Relaxed structures: La7Ni3

Biaxial strain was applied to La7Ni3 in the (10-10) plane. Positive strain is tensile. The atoms and the rest of the lattice relaxed, so that the only stress is the imposed one.

La7Ni3 (P63mc), relaxed in PBE (Quantum ESPRESSO):
{"group": "P6_3mc", "cell": {"a": 10.114, "c": 6.49}, "sites": [["La", "2b", "1/3", "2/3", 0.7795], ["La", "6c", 0.0773, 0.5386, 0.3164], ["La", "6c", 0.126, 0.252, 0.9969], ["Ni", "6c", 0.1874, 0.3748, 0.5505]]}

La7Ni3 (P63mc), -1% biaxial strain in the (10-10) plane, relaxed in PBE (Quantum ESPRESSO):
{"group": "Cmc2_1", "cell": {"a": 10.013, "b": 17.7, "c": 6.427}, "sites": [["La", "4a", 0, 0.1257, 0.0019], ["La", "4a", 0, 0.3333, 0.2191], ["La", "4a", 0, 0.4613, 0.681], ["La", "8b", 0.1891, 0.0632, 0.5026], ["La", "8b", 0.192, 0.2692, 0.686], ["Ni", "4a", 0, 0.1874, 0.4505], ["Ni", "8b", 0.2193, 0.4062, 0.4497]]}

La7Ni3 (P63mc), +1% biaxial strain in the (10-10) plane, relaxed in PBE (Quantum ESPRESSO):
{"group": "Cmc2_1", "cell": {"a": 10.216, "b": 17.343, "c": 6.557}, "sites": [["La", "4a", 0, 0.1264, 0.4962], ["La", "4a", 0, 0.3336, 0.2781], ["La", "4a", 0, 0.4613, 0.8127], ["La", "8b", 0.1888, 0.0627, 0.9971], ["La", "8b", 0.1922, 0.2694, 0.8188], ["Ni", "4a", 0, 0.1875, 0.0515], ["Ni", "8b", 0.2186, 0.4063, 0.0503]]}

La7Ni3 (P63mc), +2% biaxial strain in the (10-10) plane, relaxed in PBE (Quantum ESPRESSO):
{"group": "Cmc2_1", "cell": {"a": 10.317, "b": 17.165, "c": 6.622}, "sites": [["La", "4a", 0, 0.1269, 0.0034], ["La", "4a", 0, 0.334, 0.2238], ["La", "4a", 0, 0.461, 0.6923], ["La", "8b", 0.1883, 0.0622, 0.5011], ["La", "8b", 0.1924, 0.2694, 0.679], ["Ni", "4a", 0, 0.1877, 0.448], ["Ni", "8b", 0.2184, 0.4064, 0.4507]]}

La7Ni3 (P63mc), +2% biaxial strain in the (10-10) plane, other dimensions held, relaxed in PBE (Quantum ESPRESSO):
{"group": "Cmc2_1", "cell": {"a": 10.317, "b": 17.519, "c": 6.622}, "sites": [["La", "4a", 0, 0.1267, 0.0074], ["La", "4a", 0, 0.3335, 0.2233], ["La", "4a", 0, 0.461, 0.684], ["La", "8b", 0.1894, 0.0629, 0.5065], ["La", "8b", 0.1917, 0.2696, 0.678], ["Ni", "4a", 0, 0.1879, 0.4474], ["Ni", "8b", 0.2181, 0.4063, 0.4489]]}
